Crystal record: Sr6SnO8 (Fm-3m)

Sr6SnO8 was modelled from Sr6ZrO8 (Fm-3m) by replacing Zr by Sn.

How was it computed?
We optimised the atoms and lattice with plane-wave r2SCAN in our DFT code, keeping the symmetry. We then ran the hybrid HSE06 (our DFT code) on the result.

Computing times, on virtual CPUs of a shared AMD EPYC server
Method | k-points | One run
r2SCAN (our DFT code) | 4×4×4 | 25 s on 1 CPU
revTPSS (VASP) | 4×4×4 | not given
TASK (GPAW) | 4×4×4 | not given
HSE06 (our DFT code) | 2×2×2 | 26 s on 1 CPU
DD-PBE0+SOC (our DFT code) | 2×2×2 | 1.7 min on 2 CPUs
HSE06+BSE (VASP) | 4×4×4 | not given
One run is the wall time to compute the 15-atom cell from scratch, at fixed geometry with those k-points, plus any analysis of its bands, orbitals and charges, which differs between methods. One run of DD-PBE0+SOC (our DFT code) leaves out the run for its permittivity. The time of a method with +BSE in its name includes its semilocal bands and screening, but not the run whose gap it borrows.

For the thermal conductivity, force constants were fitted to randomly displaced supercells, with k-meshes of their own, for the phonons' Boltzmann equation with three-phonon, four-phonon and isotope scattering. The crystal is perfect, ordered and at its 0 K volume, and conduction and scattering by electrons are left out. With r2SCAN or PBEsol, half of about 90 measured crystals came within a fifth and nine in ten within a factor of 2, not counting the softest and most anharmonic, for which no value is given. Heat that tunnels between modes is added, by Wigner's formula. A learned potential lacks long-range dipole forces, and is typically 10 to 25% from DFT.

Where are the atoms?
The crystal is cubic (Fm-3m). Its primitive cell in extended XYZ format, in Å:
15
Lattice="0 5.0675 5.0675 5.0675 0 5.0675 5.0675 5.0675 0" pbc="T T T"
O 2.534 2.534 2.534
O 7.601 7.601 7.601
O 2.133 5.068 5.068
O 8.002 5.068 5.068
O 5.068 2.133 5.068
O 5.068 8.002 5.068
O 5.068 5.068 2.133
O 5.068 5.068 8.002
Sr 0 2.534 2.534
Sr 2.534 5.068 2.534
Sr 5.068 2.534 2.534
Sr 2.534 0 2.534
Sr 2.534 2.534 5.068
Sr 2.534 2.534 0
Sn 0 0 0

What is known of its stability?
At 0 K, r2SCAN finds no imaginary vibration at the zone centre.

What does the calculation predict?
Band gap (eV): r2SCAN gives 2.91, HSE06 gives 3.97
Formation energy (eV/atom): r2SCAN gives −2.793
Volume per atom (Å³): r2SCAN gives 17.35
Mean lattice thermal conductivity at 300 K (W/(m K)): r2SCAN gives 5.54

In r2SCAN the gap is indirect; the valence edge is mainly O p; the conduction edge is mainly Sr s and Sr d. The hybrid DD-PBE0+SOC in our DFT code disagrees on the band gap, giving 5.14 eV. Excitons were added by the Bethe-Salpeter equation (HSE06+BSE, in VASP), on r2SCAN bands moved rigidly to the gap of HSE06. The equation's k-mesh and limited bands can put its refractive index 5% off, or 10% near the absorption edge. HSE06's gap is often 1 to 3 eV too narrow in a wide-gap crystal, and about 1 eV in a thin film, which puts the excitons too low by as much, and an index up to 15% too high. In HSE06+BSE, the mean refractive index at 589 nm is 1.92.